Relaxed structures: Ga2AsSb

In Ga2AsSb, one Ga atom in 16 (site 8 of 8) was replaced by Ge or In. All runs used one cell of 32 atoms, in which the atoms and the lattice relaxed.

Ga2AsSb (started in P1), relaxed in HSE06:
{"group": "Cm", "cell": {"a": 13.848, "b": 4.182, "c": 14.487, "beta": 100.04}, "sites": [["As", "2a", 0.1882, 0, 0.5282], ["As", "2a", 0.1884, 0.5, 0.2842], ["As", "2a", 0.4344, 0.5, 0.651], ["As", "2a", 0.4419, 0.5, 0.1617], ["Ga", "2a", 0.0058, 0, 0.5058], ["Ga", "2a", 0.0064, 0.5, 0.2461], ["Ga", "2a", 0.2422, 0, 0.3743], ["Ga", "2a", 0.2445, 0, 0.8746], ["Ga", "2a", 0.2529, 0.5, 0.6127], ["Ga", "2a", 0.26, 0.5, 0.1387], ["Ga", "2a", 0.4905, 0, 0.7394], ["Ga", "2a", 0.4969, 0.5, 0.0089], ["Sb", "2a", 0.1834, 0.5, 0.7723], ["Sb", "2a", 0.1901, 0, 0.0399], ["Sb", "2a", 0.4361, 0, 0.906], ["Sb", "2a", 0.4378, 0, 0.406]]}

Ge substituting for Ga (site 8 of 8) in Ga2AsSb (P1), 1 in 16, relaxed in r2SCAN:
32
Lattice="6.9375 2.1134 0.0067 0.0152 8.4034 0.0255 4.4093 -2.0495 14.2472" pbc="T T T"
Ga 6.852 2.1 0.135
Ga 6.85 6.314 0.133
Sb 2.523 4.172 0.563
Sb 2.541 8.458 0.583
Ga 3.27 2.113 2.03
Ge 3.247 6.308 1.99
As 5.726 2.128 2.318
As 5.747 6.329 2.339
Ga 6.4 4.211 3.539
Ga 6.397 8.442 3.541
As 1.886 2.125 4.069
As 1.886 6.329 4.099
Ga 2.433 0.035 5.341
Ga 2.435 4.208 5.351
Sb 5.06 4.236 5.818
Sb 5.075 8.441 5.832
Ga 5.756 2.134 7.229
Ga 5.761 6.334 7.236
As 8.222 2.14 7.536
As 8.228 6.346 7.544
Ga 8.916 4.24 8.728
Ga 8.921 8.44 8.745
As 4.389 2.136 9.29
As 4.396 6.339 9.297
Ga 4.941 0.032 10.524
Ga 4.949 4.235 10.53
Sb 7.533 0.044 11.002
Sb 7.54 4.246 11.007
Ga 8.135 2.145 12.445
Ga 8.142 6.337 12.462
Sb 10.709 2.156 12.922
Sb 10.714 6.366 12.924

Ge substituting for Ga (site 8 of 8) in Ga2AsSb (P1), 1 in 16, relaxed in PBEsol:
32
Lattice="6.9159 2.1112 0.007 0.0167 8.3894 0.0275 4.3944 -2.0417 14.2012" pbc="T T T"
Ga 6.829 2.095 0.134
Ga 6.822 6.309 0.135
Sb 2.513 4.168 0.566
Sb 2.535 8.448 0.581
Ga 3.261 2.11 2.029
Ge 3.235 6.301 1.981
As 5.71 2.127 2.314
As 5.721 6.318 2.337
Ga 6.375 4.204 3.529
Ga 6.376 8.429 3.529
As 1.877 2.125 4.061
As 1.885 6.317 4.085
Ga 2.425 0.035 5.32
Ga 2.429 4.202 5.335
Sb 5.043 4.232 5.805
Sb 5.061 8.43 5.815
Ga 5.739 2.132 7.207
Ga 5.743 6.327 7.217
As 8.197 2.137 7.513
As 8.201 6.342 7.525
Ga 8.89 4.236 8.692
Ga 8.895 8.429 8.719
As 4.375 2.134 9.262
As 4.384 6.332 9.274
Ga 4.925 0.036 10.489
Ga 4.935 4.229 10.493
Sb 7.51 0.05 10.97
Sb 7.52 4.242 10.967
Ga 8.112 2.149 12.408
Ga 8.117 6.328 12.42
Sb 10.683 2.159 12.882
Sb 10.685 6.362 12.88

Ge substituting for Ga (site 8 of 8) in Ga2AsSb (P1), 1 in 16, relaxed in HSE06:
32
Lattice="6.9438 2.1037 -0.003 0.0041 8.4013 -0.0013 4.4116 -2.1004 14.3061" pbc="T T T"
Ga 6.862 2.1 0.125
Ga 6.861 6.308 0.109
Sb 2.529 4.151 0.549
Sb 2.538 8.448 0.548
Ga 3.269 2.099 2.028
Ge 3.238 6.299 1.97
As 5.73 2.106 2.315
As 5.748 6.303 2.316
Ga 6.398 4.193 3.536
Ga 6.39 8.416 3.529
As 1.884 2.101 4.075
As 1.877 6.298 4.093
Ga 2.427 0.013 5.362
Ga 2.425 4.186 5.361
Sb 5.056 4.203 5.82
Sb 5.063 8.404 5.822
Ga 5.756 2.104 7.242
Ga 5.755 6.302 7.239
As 8.228 2.103 7.556
As 8.227 6.304 7.553
Ga 8.913 4.204 8.755
Ga 8.912 8.404 8.752
As 4.391 2.102 9.314
As 4.39 6.303 9.31
Ga 4.945 0 10.566
Ga 4.945 4.203 10.562
Sb 7.539 0.004 11.038
Sb 7.539 4.203 11.039
Ga 8.139 2.106 12.488
Ga 8.14 6.302 12.485
Sb 10.718 2.1 12.956
Sb 10.716 6.308 12.951

In substituting for Ga (site 8 of 8) in Ga2AsSb (P1), 1 in 16, relaxed in r2SCAN:
32
Lattice="6.9469 2.0988 -0.0086 0.0002 8.3946 -0.0004 4.4033 -2.0993 14.275" pbc="T T T"
Ga 6.85 2.115 0.104
Ga 6.897 6.281 0.091
Sb 2.538 4.114 0.483
Sb 2.501 8.476 0.499
Ga 3.266 2.096 1.976
In 3.281 6.297 1.991
As 5.733 2.098 2.304
As 5.879 6.297 2.325
Ga 6.448 4.181 3.521
Ga 6.419 8.412 3.543
As 1.919 2.086 4.067
As 1.848 6.308 4.191
Ga 2.415 0.019 5.396
Ga 2.409 4.179 5.373
Sb 5.054 4.198 5.789
Sb 5.044 8.394 5.814
Ga 5.736 2.105 7.222
Ga 5.746 6.29 7.218
As 8.215 6.278 7.547
As 8.204 2.116 7.559
Ga 8.902 8.393 8.711
Ga 8.894 4.2 8.765
As 4.371 2.1 9.292
As 4.37 6.292 9.278
Ga 4.928 -0.004 10.537
Ga 4.919 4.201 10.549
Sb 7.525 -0.01 10.969
Sb 7.509 4.205 11.025
Ga 8.113 2.079 12.419
Ga 8.12 6.314 12.451
Sb 10.673 2.099 12.897
Sb 10.693 6.295 12.926

In substituting for Ga (site 8 of 8) in Ga2AsSb (P1), 1 in 16, relaxed in PBEsol:
32
Lattice="6.9368 2.0926 -0.0086 0.0007 8.3683 -0.001 4.3969 -2.0934 14.2513" pbc="T T T"
Ga 6.836 2.11 0.108
Ga 6.883 6.262 0.093
Sb 2.531 4.098 0.48
Sb 2.493 8.452 0.496
Ga 3.265 2.09 1.981
In 3.276 6.277 1.99
As 5.723 2.092 2.303
As 5.866 6.278 2.323
Ga 6.438 4.168 3.516
Ga 6.409 8.387 3.538
As 1.916 2.079 4.061
As 1.846 6.288 4.182
Ga 2.413 0.02 5.388
Ga 2.407 4.165 5.363
Sb 5.045 4.185 5.777
Sb 5.036 8.367 5.803
Ga 5.73 2.099 7.212
Ga 5.742 6.27 7.208
As 8.191 2.11 7.547
As 8.203 6.258 7.534
Ga 8.893 8.367 8.691
Ga 8.885 4.187 8.751
As 4.366 2.093 9.276
As 4.365 6.272 9.261
Ga 4.922 -0.005 10.517
Ga 4.911 4.188 10.528
Sb 7.516 -0.012 10.945
Sb 7.498 4.192 11.003
Ga 8.102 2.072 12.398
Ga 8.11 6.295 12.433
Sb 10.659 2.092 12.872
Sb 10.68 6.275 12.901

In substituting for Ga (site 8 of 8) in Ga2AsSb (P1), 1 in 16, relaxed in HSE06:
32
Lattice="6.9607 2.0993 -0.004 -0.0002 8.3978 0.0005 4.4211 -2.0987 14.3197" pbc="T T T"
Ga 6.866 2.115 0.108
Ga 6.91 6.283 0.095
Sb 2.542 4.117 0.487
Sb 2.507 8.477 0.502
Ga 3.272 2.097 1.982
In 3.284 6.299 1.994
As 5.745 2.099 2.313
As 5.883 6.3 2.332
Ga 6.46 4.184 3.536
Ga 6.432 8.414 3.558
As 1.925 2.089 4.08
As 1.857 6.31 4.197
Ga 2.425 0.019 5.411
Ga 2.419 4.181 5.39
Sb 5.068 4.2 5.809
Sb 5.058 8.397 5.832
Ga 5.752 2.106 7.247
Ga 5.76 6.293 7.243
As 8.226 2.116 7.586
As 8.235 6.283 7.575
Ga 8.924 8.396 8.749
Ga 8.916 4.201 8.8
As 4.386 2.103 9.324
As 4.385 6.296 9.312
Ga 4.947 -0.003 10.575
Ga 4.938 4.203 10.587
Sb 7.548 -0.008 11.011
Sb 7.533 4.207 11.064
Ga 8.139 2.081 12.465
Ga 8.145 6.317 12.495
Sb 10.703 2.101 12.943
Sb 10.723 6.299 12.971
